Relaxed structures: Ta3AlC2

In Ta3AlC2, one Al atom in 8 was replaced by Si or Ga. All runs used one cell of 48 atoms, in which the atoms and the lattice relaxed.

Ta3AlC2 (P63/mmc), relaxed in LDA (VASP):
{"group": "P6_3/mmc", "cell": {"a": 3.064, "c": 19.012}, "sites": [["Al", "2b", 0, 0, 0.25], ["C", "4f", "1/3", "2/3", 0.5686], ["Ta", "2a", 0, 0, 0], ["Ta", "4f", "1/3", "2/3", 0.1342]]}

Si substituting for Al in Ta3AlC2 (P63/mmc), 1 in 8, relaxed in LDA (VASP):
{"group": "P-6m2", "cell": {"a": 6.135, "c": 18.886}, "sites": [["Al", "1b", 0, 0, 0.5], ["Al", "3j", 0.503, 0.0059, 0], ["Al", "3k", 0.0003, 0.5001, 0.5], ["C", "2h", "1/3", "2/3", 0.1794], ["C", "2i", "2/3", "1/3", 0.3177], ["C", "6n", 0.1668, 0.3336, 0.3177], ["C", "6n", 0.3324, 0.1662, 0.1801], ["Si", "1a", 0, 0, 0], ["Ta", "2g", 0, 0, 0.2491], ["Ta", "2h", "1/3", "2/3", 0.3835], ["Ta", "2i", "2/3", "1/3", 0.1151], ["Ta", "6n", 0.0003, 0.5001, 0.249], ["Ta", "6n", 0.1656, 0.3311, 0.1131], ["Ta", "6n", 0.3334, 0.1667, 0.3834]]}

Ga substituting for Al in Ta3AlC2 (P63/mmc), 1 in 8, relaxed in LDA (VASP):
{"group": "P-6m2", "cell": {"a": 6.13, "c": 18.983}, "sites": [["Al", "1b", 0, 0, 0.5], ["Al", "3j", 0.5007, 0.0014, 0], ["Al", "3k", 0.5, 0, 0.5], ["C", "2h", "1/3", "2/3", 0.1808], ["C", "2i", "2/3", "1/3", 0.3183], ["C", "6n", 0.1667, 0.3334, 0.3183], ["C", "6n", 0.3329, 0.1665, 0.181], ["Ga", "1a", 0, 0, 0], ["Ta", "2g", 0, 0, 0.2497], ["Ta", "2h", "1/3", "2/3", 0.384], ["Ta", "2i", "2/3", "1/3", 0.1156], ["Ta", "6n", 0.0002, 0.5001, 0.2496], ["Ta", "6n", 0.1665, 0.3329, 0.1152], ["Ta", "6n", 0.3334, 0.1667, 0.384]]}
